SrMgPdZn (R3m)

SrMgPdZn was built from SrMgAgZn (R3m) by replacing Ag by Pd.

We optimised the atoms and lattice with plane-wave r2SCAN in our DFT code, keeping the symmetry. For comparison we relaxed it with the hybrid HSE06 (our DFT code).

Computing times, on virtual CPUs of a shared AMD EPYC server
Method | k-points | One run
r2SCAN (our DFT code) | 9×9×9 | 50 s on 1 CPU
r2SCAN+SOC (our DFT code) | 9×9×9 | 2.1 min on 1 CPU
HSE06 (our DFT code) | 7×7×7 | 41 s on 4 CPUs
One run is the wall time to compute the 4-atom cell from scratch, at fixed geometry with those k-points, plus any analysis of its bands, orbitals and charges, which differs between methods.

The plasma energy is the unscreened one, from the bands' slopes on the Fermi surface, which was sampled on a fine grid of its own, and not on the k-mesh. It is not the plasmon's energy, which is shifted by transitions between bands. Among metals that have been measured, Drude fits to optical data mostly come within 10% of such values for simple and noble metals. They are up to about 40% lower for transition metals and their compounds, and lower still for strongly correlated ones. The mean over directions is a root mean square, and can be far from the value in any one direction: here the values in the basal plane and along c differ by a factor of up to 1.7. The resistivity is only the part that phonons cause in a perfect, ordered crystal, by the Boltzmann equation with harmonic phonons and no thermal expansion. In tests, half of 74 compounds measured 1.1 to 2 times r2SCAN's value, or 1.2 to 2.1 times PBEsol's, in part from their defects. A quarter measured more, carbides often several times as much, and a few about a third less than was computed. The mean over directions is the inverse of the mean conductivity, and is near a polycrystal's value. HSE06 tends to make a metal's bands too wide and its moments too large, so a GGA is often nearer to measurement.

The crystal is trigonal (R3m). Its primitive cell in POSCAR format:
SrMgPdZn
1.0
2.2843 3.9566 0
-2.2843 3.9566 0
0 -2.6377 5.4226
Mg Zn Sr Pd
1 1 1 1
Direct
0.5095 0.5095 0.5286
0.8048 0.8048 0.4144
0.9989 0.9989 0.9967
0.1872 0.1872 0.5615

At 0 K, r2SCAN finds no imaginary vibration in a supercell of 108 atoms.

Property | Method and value
Formation energy (eV/atom) | r2SCAN gives −0.448, HSE06 gives −0.494
Volume per atom (Å³) | r2SCAN gives 24.50, HSE06 gives 25.09
Resistivity from phonons at 300 K (mean over directions), in μΩ cm | r2SCAN gives 16.5
Drude plasma energy (mean over directions), in eV | r2SCAN gives 5.37

It has no band gap in r2SCAN. It has none in HSE06 either. mBEEF in the program VASP has no result, as its relaxation didn't settle in 14 steps.